Relaxed structures: AgNbO3

Biaxial strain was applied to AgNbO3 in the (001) plane. Positive strain is tensile. Indices refer to the conventional cell of the ordered crystal (P4/mbm). The atoms and the rest of the lattice relaxed, so that the only stress is the imposed one.

AgNbO3 (P4/mbm), unstable to distortion according to a learned potential, relaxed in PBEsol (Quantum ESPRESSO):
{"group": "P4/mbm", "cell": {"a": 5.495, "c": 3.949}, "sites": [["Ag", "2c", 0, 0.5, 0.5], ["Nb", "2a", 0, 0, 0], ["O", "2b", 0, 0, 0.5], ["O", "4g", 0.1936, 0.3064, 0]]}

AgNbO3 (P4/mbm), -2% biaxial strain in the (001) plane, relaxed in PBEsol (Quantum ESPRESSO):
{"group": "P4/mbm", "cell": {"a": 5.385, "c": 3.989}, "sites": [["Ag", "2c", 0, 0.5, 0.5], ["Nb", "2a", 0, 0, 0], ["O", "2b", 0, 0, 0.5], ["O", "4g", 0.1856, 0.3144, 0]]}

AgNbO3 (P4/mbm), -1% biaxial strain in the (001) plane, relaxed in PBEsol (Quantum ESPRESSO):
{"group": "P4/mbm", "cell": {"a": 5.44, "c": 3.968}, "sites": [["Ag", "2c", 0, 0.5, 0.5], ["Nb", "2a", 0, 0, 0], ["O", "2b", 0, 0, 0.5], ["O", "4g", 0.1895, 0.3105, 0]]}

AgNbO3 (P4/mbm), +1% biaxial strain in the (001) plane, relaxed in PBEsol (Quantum ESPRESSO):
{"group": "P4/mbm", "cell": {"a": 5.55, "c": 3.932}, "sites": [["Ag", "2c", 0, 0.5, 0.5], ["Nb", "2a", 0, 0, 0], ["O", "2b", 0, 0, 0.5], ["O", "4g", 0.1977, 0.3023, 0]]}

AgNbO3 (P4/mbm), +2% biaxial strain in the (001) plane, relaxed in PBEsol (Quantum ESPRESSO):
{"group": "P4/mbm", "cell": {"a": 5.605, "c": 3.916}, "sites": [["Ag", "2c", 0, 0.5, 0.5], ["Nb", "2a", 0, 0, 0], ["O", "2b", 0, 0, 0.5], ["O", "4g", 0.2019, 0.2981, 0]]}

AgNbO3 (P4/mbm), +2% biaxial strain in the (001) plane, other dimensions held, relaxed in PBEsol (Quantum ESPRESSO):
{"group": "P4/mbm", "cell": {"a": 5.605, "c": 3.949}, "sites": [["Ag", "2c", 0, 0.5, 0.5], ["Nb", "2a", 0, 0, 0], ["O", "2b", 0, 0, 0.5], ["O", "4g", 0.2027, 0.2973, 0]]}
